Relaxed structures: InGaAlN3

In InGaAlN3, every Ga atom was replaced by B, Sc or Y. Each began in the structure of InGaAlN3, and the atoms and the lattice relaxed within its symmetry.

InBAlN3 (Cm), unstable to distortion according to a learned potential, relaxed in PBE (VASP):
{"group": "Cm", "cell": {"a": 12.518, "b": 3.025, "c": 7.151, "beta": 104.49}, "sites": [["Al", "2a", 0.2831, 0, 0.0624], ["Al", "2a", 0.3877, 0.5, 0.7681], ["B", "2a", 0.2224, 0, 0.4299], ["B", "2a", 0.3865, 0.5, 0.3696], ["In", "2a", 0.0557, 0.5, 0.1653], ["In", "2a", 0.1155, 0.5, 0.7076], ["N", "2a", 0.128, 0, 0.5159], ["N", "2a", 0.1802, 0, 0.209], ["N", "2a", 0.2818, 0.5, 0.9152], ["N", "2a", 0.3106, 0.5, 0.491], ["N", "2a", 0.4109, 0, 0.2868], ["N", "2a", 0.4774, 0, 0.8392]]}

InScAlN3 (Cm), relaxed in PBE (VASP):
{"group": "Cm", "cell": {"a": 12.401, "b": 3.391, "c": 7.958, "beta": 103.0}, "sites": [["Al", "2a", 0.2804, 0, 0.0517], ["Al", "2a", 0.3842, 0.5, 0.7813], ["In", "2a", 0.0516, 0.5, 0.1068], ["In", "2a", 0.1138, 0.5, 0.7282], ["N", "2a", 0.0991, 0, 0.5583], ["N", "2a", 0.1616, 0, 0.1707], ["N", "2a", 0.2732, 0.5, 0.9203], ["N", "2a", 0.3248, 0.5, 0.5384], ["N", "2a", 0.4102, 0, 0.2342], ["N", "2a", 0.4644, 0, 0.8376], ["Sc", "2a", 0.2322, 0, 0.4419], ["Sc", "2a", 0.4444, 0.5, 0.3906]]}

InScAlN3 (Cm), held on the lattice of InGaAlN3, relaxed in PBE (VASP):
{"group": "Cm", "cell": {"a": 12.238, "b": 3.288, "c": 7.806, "beta": 104.85}, "sites": [["Al", "2a", 0.2808, 0, 0.0491], ["Al", "2a", 0.3835, 0.5, 0.7824], ["In", "2a", 0.0518, 0.5, 0.1112], ["In", "2a", 0.1112, 0.5, 0.7313], ["N", "2a", 0.0996, 0, 0.5585], ["N", "2a", 0.1644, 0, 0.1669], ["N", "2a", 0.2741, 0.5, 0.9189], ["N", "2a", 0.3248, 0.5, 0.5376], ["N", "2a", 0.4128, 0, 0.2324], ["N", "2a", 0.4644, 0, 0.8382], ["Sc", "2a", 0.2299, 0, 0.4414], ["Sc", "2a", 0.4427, 0.5, 0.3921]]}
